Relaxed structures: Ti3Al7

Films of Ti3Al7 with (110) faces were cut to different thicknesses. Each has the bulk's composition, and bare surfaces. Indices refer to the conventional cell of the ordered crystal (C2/m). On the cubic axes of the simpler crystal in which Al and Ti aren't told apart, (110) is of the type {511}. The in-plane lattice was held at the bulk's, and all atoms relaxed.

The (110) surface of Ti3Al7 (C2/m), 3.7 Å film, relaxed in r2SCAN:
10
Lattice="5.6296 0.0035 0 -1.21 7.401 0 0 0 16.0146" pbc="T T F"
Al 0.244 6.443 6.695
Al 3.21 6.462 6.716
Al -0.111 3.812 7.081
Ti 2.685 3.807 7.175
Ti 0.001 1.023 8.007
Al 2.815 1.025 8.007
Ti 1.736 5.644 8.839
Al 4.532 5.639 8.934
Al 1.211 2.989 9.298
Al 4.177 3.008 9.319

The (110) surface of Ti3Al7 (C2/m), 3.7 Å film, relaxed in PBEsol:
10
Lattice="5.6141 -0.0001 0 -1.2114 7.3865 0 0 0 16.0146" pbc="T T F"
Al 0.252 6.438 6.686
Al 3.21 6.429 6.711
Al -0.133 3.79 7.064
Ti 2.661 3.777 7.206
Ti 0 1.021 8.007
Al 2.807 1.021 8.007
Ti 1.741 5.651 8.809
Al 4.536 5.639 8.95
Al 1.192 2.999 9.303
Al 4.151 2.991 9.328

The (110) surface of Ti3Al7 (C2/m), 7.5 Å film, relaxed in r2SCAN:
20
Lattice="5.6296 0.0035 0 -1.21 7.401 0 0 0 19.7623" pbc="T T F"
Al 0.099 6.398 6.596
Al 3.131 6.431 6.57
Ti 2.767 3.742 7.345
Al -0.025 3.757 7.252
Al 2.824 1.05 7.8
Ti 0.004 1.027 8.031
Al 4.325 5.615 8.809
Ti 1.57 5.812 8.753
Al 1.38 2.945 9.488
Al 4.207 2.854 9.511
Al 4.252 0.128 10.274
Al 1.425 0.219 10.251
Ti 2.852 4.663 11.01
Al 0.096 4.86 10.953
Ti -0.002 2.043 11.731
Al 2.807 2.023 11.962
Ti 1.655 6.732 12.418
Al 4.447 6.717 12.51
Al 1.29 4.044 13.192
Al 4.322 4.076 13.167

The (110) surface of Ti3Al7 (C2/m), 7.5 Å film, relaxed in PBEsol:
20
Lattice="5.6141 -0.0001 0 -1.2114 7.3865 0 0 0 19.7623" pbc="T T F"
Al 0.104 6.403 6.605
Al 3.111 6.415 6.577
Al -0.034 3.74 7.24
Ti 2.752 3.742 7.371
Al 2.816 1.055 7.801
Ti 0.003 1.025 8.044
Al 4.308 5.594 8.81
Ti 1.563 5.8 8.762
Al 4.189 2.841 9.514
Al 1.37 2.943 9.491
Al 1.425 0.223 10.248
Al 4.244 0.121 10.272
Ti 2.839 4.65 11.001
Al 0.095 4.856 10.953
Ti -0.003 2.039 11.718
Al 2.798 2.009 11.962
Ti 1.651 6.708 12.391
Al 4.437 6.71 12.523
Al 1.292 4.035 13.185
Al 4.299 4.047 13.158

The (110) surface of Ti3Al7 (C2/m), 11.2 Å film, relaxed in r2SCAN:
30
Lattice="5.6296 0.0035 0 -1.21 7.401 0 0 0 23.5099" pbc="T T F"
Al 0.098 6.406 6.597
Al 3.13 6.435 6.572
Al -0.025 3.761 7.241
Ti 2.768 3.752 7.315
Al 2.825 1.048 7.802
Ti -0.001 1.024 8.027
Ti 1.567 5.787 8.745
Al 4.331 5.599 8.815
Al 4.228 2.877 9.48
Al 1.379 2.968 9.461
Al 4.234 0.122 10.247
Al 1.394 0.196 10.22
Ti 2.865 4.65 11.046
Al 0.094 4.853 11.003
Ti 0.001 2.047 11.755
Al 2.816 2.048 11.755
Al 4.328 6.645 12.507
Ti 1.557 6.848 12.464
Al 4.238 3.901 13.29
Al 1.398 3.974 13.263
Al 4.253 1.129 14.048
Al 1.404 1.22 14.03
Al 0.091 5.899 14.694
Ti 2.855 5.711 14.765
Ti 0.003 3.07 15.483
Al 2.807 3.049 15.708
Ti 2.865 0.345 16.195
Al 0.027 0.332 16.269
Al 1.292 5.063 16.938
Al 4.324 5.092 16.913

The (110) surface of Ti3Al7 (C2/m), 11.2 Å film, relaxed in PBEsol:
30
Lattice="5.6141 -0.0001 0 -1.2114 7.3865 0 0 0 23.5099" pbc="T T F"
Al 0.099 6.407 6.61
Al 3.109 6.417 6.586
Al -0.033 3.744 7.233
Ti 2.754 3.747 7.348
Al 2.815 1.052 7.809
Ti -0.003 1.02 8.045
Al 4.312 5.578 8.824
Ti 1.558 5.775 8.755
Al 4.212 2.863 9.489
Al 1.369 2.964 9.47
Al 1.39 0.198 10.223
Al 4.218 0.115 10.252
Ti 2.854 4.638 11.047
Al 0.093 4.846 11.006
Ti 0 2.042 11.755
Al 2.807 2.042 11.755
Al 4.309 6.625 12.504
Ti 1.549 6.833 12.463
Al 4.224 3.887 13.287
Al 1.396 3.97 13.258
Al 4.245 1.121 14.04
Al 1.402 1.222 14.021
Al 0.09 5.893 14.686
Ti 2.844 5.696 14.755
Ti 0.003 3.065 15.465
Al 2.799 3.033 15.701
Ti 2.86 0.337 16.162
Al 0.032 0.341 16.277
Al 1.294 5.054 16.924
Al 4.304 5.064 16.899

The (110) surface of Ti3Al7 (C2/m), 15.0 Å film, relaxed in r2SCAN:
40
Lattice="5.6296 0.0035 0 -1.21 7.401 0 0 0 27.2576" pbc="T T F"
Al 0.099 6.411 6.585
Al 3.132 6.431 6.56
Al -0.025 3.763 7.237
Ti 2.766 3.748 7.31
Al 2.825 1.047 7.796
Ti 0 1.024 8.024
Ti 1.567 5.788 8.731
Al 4.33 5.598 8.804
Al 4.226 2.872 9.476
Al 1.378 2.964 9.455
Al 4.232 0.116 10.246
Al 1.395 0.196 10.216
Ti 2.863 4.653 11.023
Al 0.089 4.853 10.985
Ti -0.006 2.047 11.748
Al 2.811 2.045 11.751
Ti 1.552 6.826 12.449
Al 4.334 6.63 12.511
Al 1.401 4.001 13.241
Al 4.255 3.921 13.264
Al 4.232 1.119 14.017
Al 1.378 1.199 13.994
Al 0.089 5.891 14.747
Ti 2.871 5.695 14.808
Ti 0.009 3.07 15.51
Al 2.821 3.075 15.506
Ti 2.77 0.467 16.235
Al 5.544 0.267 16.273
Al 4.238 4.925 17.042
Al 1.401 5.005 17.012
Al 1.407 2.248 17.782
Al 4.255 2.156 17.803
Ti 2.856 6.733 18.526
Al 0.093 6.923 18.453
Ti 0.003 4.092 19.234
Al 2.808 4.073 19.462
Ti 2.867 1.372 19.947
Al 0.028 1.354 20.021
Al 1.29 6.09 20.697
Al 4.323 6.111 20.673

The (110) surface of Ti3Al7 (C2/m), 15.0 Å film, relaxed in PBEsol:
40
Lattice="5.6141 -0.0001 0 -1.2114 7.3865 0 0 0 27.2576" pbc="T T F"
Al 0.099 6.413 6.605
Al 3.11 6.416 6.58
Al -0.033 3.747 7.235
Ti 2.751 3.746 7.35
Al 2.814 1.052 7.809
Ti -0.003 1.022 8.047
Ti 1.558 5.778 8.749
Al 4.309 5.578 8.818
Al 4.209 2.858 9.49
Al 1.367 2.96 9.468
Al 1.39 0.198 10.224
Al 4.216 0.109 10.256
Ti 2.851 4.641 11.029
Al 0.089 4.847 10.994
Ti -0.008 2.041 11.754
Al 2.801 2.04 11.758
Al 4.313 6.612 12.515
Ti 1.542 6.812 12.452
Al 1.397 3.996 13.241
Al 4.242 3.907 13.265
Al 4.217 1.11 14.017
Al 1.372 1.199 13.993
Al 0.09 5.881 14.743
Ti 2.861 5.681 14.806
Ti 0.008 3.065 15.504
Al 2.813 3.066 15.5
Ti 2.763 0.465 16.228
Al 5.525 0.259 16.263
Al 4.224 4.908 17.034
Al 1.398 4.998 17.002
Al 4.247 2.146 17.789
Al 1.405 2.248 17.768
Al 0.093 6.914 18.439
Ti 2.845 6.715 18.509
Ti 0.003 4.084 19.21
Al 2.8 4.054 19.449
Ti 2.863 1.36 19.908
Al 0.033 1.36 20.023
Al 1.293 6.077 20.677
Al 4.304 6.08 20.652
